Relaxed structures: In5GaP4As2

One point defect at a time was put into In5GaP4As2: As-on-In antisite (site 5 of 5); H interstitial; O interstitial. The perfect cell has 36 atoms. Its lattice was held, and the atoms relaxed.

In5GaP4As2 (P3m1), relaxed in r2SCAN (VASP):
{"group": "P3m1", "cell": {"a": 4.161, "c": 20.556}, "sites": [["As", "1b", "1/3", "2/3", 0.6322], ["As", "1c", "2/3", "1/3", 0.1225], ["Ga", "1c", "2/3", "1/3", 0.6702], ["In", "1b", "1/3", "2/3", 0.17], ["In", "1b", "1/3", "2/3", 0.5031], ["In", "1b", "1/3", "2/3", 0.8278], ["In", "1c", "2/3", "1/3", 0.3365], ["In", "1c", "2/3", "1/3", 0.9943], ["P", "1b", "1/3", "2/3", 0.2944], ["P", "1b", "1/3", "2/3", 0.9523], ["P", "1c", "2/3", "1/3", 0.461], ["P", "1c", "2/3", "1/3", 0.7857]]}

In5GaP4As2 (P3m1), relaxed in PBEsol (VASP):
{"group": "P3m1", "cell": {"a": 4.145, "c": 20.471}, "sites": [["As", "1b", "1/3", "2/3", 0.3678], ["As", "1c", "2/3", "1/3", 0.8775], ["Ga", "1c", "2/3", "1/3", 0.33], ["In", "1b", "1/3", "2/3", 0.1722], ["In", "1b", "1/3", "2/3", 0.497], ["In", "1b", "1/3", "2/3", 0.8297], ["In", "1c", "2/3", "1/3", 0.0059], ["In", "1c", "2/3", "1/3", 0.6635], ["P", "1b", "1/3", "2/3", 0.0477], ["P", "1b", "1/3", "2/3", 0.7054], ["P", "1c", "2/3", "1/3", 0.2143], ["P", "1c", "2/3", "1/3", 0.539]]}

A neutral As-on-In antisite (site 5 of 5) in In5GaP4As2 (P3m1), 36-atom cell, spin-polarized, relaxed in r2SCAN (VASP):
{"group": "P31m", "cell": {"a": 7.207, "c": 20.556}, "sites": [["As", "1a", 0, 0, 0.1731], ["As", "1a", 0, 0, 0.3677], ["As", "2b", "1/3", "2/3", 0.3673], ["As", "3c", 0, 0.3335, 0.8774], ["Ga", "3c", 0, 0.3336, 0.33], ["In", "1a", 0, 0, 0.4967], ["In", "1a", 0, 0, 0.83], ["In", "2b", "1/3", "2/3", 0.172], ["In", "2b", "1/3", "2/3", 0.4967], ["In", "2b", "1/3", "2/3", 0.8298], ["In", "3c", 0, 0.333, 0.0057], ["In", "3c", 0, 0.3333, 0.6635], ["P", "1a", 0, 0, 0.048], ["P", "1a", 0, 0, 0.7057], ["P", "2b", "1/3", "2/3", 0.0476], ["P", "2b", "1/3", "2/3", 0.7055], ["P", "3c", 0, 0.3324, 0.2149], ["P", "3c", 0, 0.3335, 0.5388]]}

A neutral As-on-In antisite (site 5 of 5) in In5GaP4As2 (P3m1), 36-atom cell, spin-polarized, relaxed in PBEsol (VASP):
{"group": "P31m", "cell": {"a": 7.179, "c": 20.471}, "sites": [["As", "1a", 0, 0, 0.6324], ["As", "1a", 0, 0, 0.8258], ["As", "2b", "1/3", "2/3", 0.6336], ["As", "3c", 0, 0.6678, 0.1221], ["Ga", "3c", 0, 0.6673, 0.6696], ["In", "1a", 0, 0, 0.171], ["In", "1a", 0, 0, 0.5031], ["In", "2b", "1/3", "2/3", 0.1699], ["In", "2b", "1/3", "2/3", 0.504], ["In", "2b", "1/3", "2/3", 0.8282], ["In", "3c", 0, 0.6659, 0.3368], ["In", "3c", 0, 0.6677, 0.9937], ["P", "1a", 0, 0, 0.2952], ["P", "1a", 0, 0, 0.9493], ["P", "2b", "1/3", "2/3", 0.2943], ["P", "2b", "1/3", "2/3", 0.9524], ["P", "3c", 0, 0.666, 0.4616], ["P", "3c", 0, 0.6693, 0.7857]]}

A neutral H interstitial in In5GaP4As2 (P3m1), 36-atom cell, relaxed in r2SCAN (VASP):
37
Lattice="6.2414 3.6035 0 6.2414 -3.6035 0 0 0 -20.5555" pbc="T T T"
As 2.08 -1.193 -18.021
As 6.247 -1.182 -18.021
As 4.175 2.409 -18.039
In 4.167 -2.4 -17.067
In 8.336 -2.387 -17.067
In 6.245 1.214 -17.04
P 4.185 -2.415 -14.511
P 2.117 1.21 -14.511
P 6.264 1.203 -14.487
In 2.116 -1.193 -13.669
In 6.265 -1.214 -13.669
In 4.188 2.401 -13.614
P 2.136 -1.187 -11.112
P 6.27 -1.234 -11.112
P 4.214 2.387 -11.036
In 6.331 1.165 -10.297
In 4.184 -2.404 -10.226
In 2.106 1.204 -10.226
As 6.649 0.981 -7.662
As 8.261 -2.412 -7.567
As 4.152 -2.322 -7.567
H 5.262 1.781 -7.295
Ga 6.253 -1.284 -6.727
Ga 2.171 -1.147 -6.727
Ga 10.048 -0.981 -6.676
P 2.061 -1.164 -4.377
P 6.212 -1.181 -4.377
P 10.33 -1.144 -4.358
In 6.207 1.236 -3.57
In 4.13 -2.357 -3.484
In 8.28 -2.376 -3.484
P 6.219 1.229 -1.003
P 4.143 -2.37 -0.94
P 8.298 -2.38 -0.94
In 6.223 -1.16 -0.097
In 10.392 -1.18 -0.113
In 8.29 2.42 -0.097

A neutral H interstitial in In5GaP4As2 (P3m1), 36-atom cell, relaxed in PBEsol (VASP):
37
Lattice="6.2174 3.5896 0 6.2174 -3.5896 0 0 0 -20.4711" pbc="T T T"
As 4.16 2.399 -17.967
As 2.072 -1.189 -17.947
As 6.223 -1.178 -17.947
In 4.151 -2.391 -16.994
In 8.304 -2.377 -16.994
In 6.22 1.21 -16.964
P 4.166 -2.404 -14.45
P 2.106 1.207 -14.45
P 6.237 1.2 -14.423
In 2.105 -1.186 -13.614
In 6.238 -1.207 -13.614
In 4.169 2.394 -13.56
P 2.122 -1.18 -11.068
P 6.241 -1.225 -11.068
P 4.192 2.381 -10.996
In 6.297 1.165 -10.256
In 4.164 -2.393 -10.194
In 2.094 1.202 -10.194
As 6.619 0.98 -7.628
As 8.232 -2.404 -7.547
As 4.138 -2.315 -7.547
H 5.236 1.778 -7.262
Ga 6.221 -1.282 -6.698
Ga 2.162 -1.135 -6.698
Ga 9.974 -0.958 -6.633
P 2.066 -1.164 -4.354
P 6.199 -1.185 -4.354
P 10.304 -1.148 -4.331
In 6.197 1.223 -3.557
In 4.126 -2.353 -3.467
In 8.258 -2.374 -3.467
P 6.201 1.221 -1.001
P 4.131 -2.363 -0.933
P 8.27 -2.374 -0.933
In 6.203 -1.156 -0.099
In 10.357 -1.179 -0.117
In 8.26 2.408 -0.099

A neutral O interstitial in In5GaP4As2 (P3m1), 36-atom cell, relaxed in r2SCAN (VASP):
37
Lattice="6.2414 3.6035 0 6.2414 -3.6035 0 0 0 -20.5555" pbc="T T T"
As 6.241 -1.195 -18.097
As 4.175 2.386 -18.056
As 8.307 2.386 -18.056
In 4.17 -2.402 -17.116
In 8.313 -2.402 -17.116
In 6.241 1.185 -17.068
P 4.166 -2.358 -14.551
P 8.316 -2.358 -14.551
P 6.241 1.24 -14.517
In 2.088 -1.153 -13.692
In 6.241 -1.16 -13.673
In 10.395 -1.153 -13.692
P 2.08 -1.134 -11.126
P 6.241 -1.143 -11.101
P 10.403 -1.134 -11.126
In 4.153 -2.338 -10.261
In 8.33 -2.338 -10.261
In 6.241 1.258 -10.268
As 4.117 -2.203 -7.617
As 8.366 -2.203 -7.617
As 6.241 1.803 -7.632
Ga 2.187 -0.903 -6.79
Ga 10.295 -0.903 -6.79
Ga 6.241 -1.42 -6.6
O 6.241 0.431 -6.506
P 4.122 2.323 -4.457
P 8.361 2.323 -4.457
P 6.241 -1.466 -4.265
In 6.241 1.048 -3.822
In 2.131 1.054 -3.469
In 10.352 1.054 -3.469
P 6.241 1.154 -1.151
P 2.102 1.139 -0.935
P 10.381 1.139 -0.935
In 6.241 -1.206 -0.194
In 4.213 2.323 -0.138
In 8.27 2.323 -0.138

A neutral O interstitial in In5GaP4As2 (P3m1), 36-atom cell, relaxed in PBEsol (VASP):
37
Lattice="6.2174 3.5896 0 6.2174 -3.5896 0 0 0 -20.4711" pbc="T T T"
As 6.217 -1.189 -18.03
As 4.161 2.375 -17.982
As 8.274 2.375 -17.982
In 4.156 -2.393 -17.045
In 8.279 -2.393 -17.045
In 6.217 1.178 -16.991
P 4.151 -2.352 -14.49
P 8.284 -2.352 -14.49
P 6.217 1.231 -14.453
In 2.08 -1.152 -13.635
In 6.217 -1.159 -13.617
In 10.354 -1.152 -13.635
P 6.217 -1.15 -11.058
P 2.069 -1.142 -11.08
P 10.365 -1.142 -11.08
In 4.136 -2.341 -10.225
In 8.298 -2.341 -10.225
In 6.217 1.238 -10.221
As 4.102 -2.178 -7.593
As 8.333 -2.178 -7.593
As 6.217 1.812 -7.599
Ga 2.182 -0.883 -6.762
Ga 10.253 -0.883 -6.762
Ga 6.217 -1.404 -6.571
O 6.217 0.445 -6.441
P 4.103 2.316 -4.437
P 8.332 2.316 -4.437
P 6.217 -1.467 -4.24
In 6.217 1.042 -3.83
In 2.126 1.049 -3.449
In 10.309 1.049 -3.449
P 6.217 1.151 -1.167
P 2.095 1.134 -0.925
P 10.34 1.134 -0.925
In 6.217 -1.195 -0.203
In 4.203 2.31 -0.14
In 8.232 2.31 -0.14
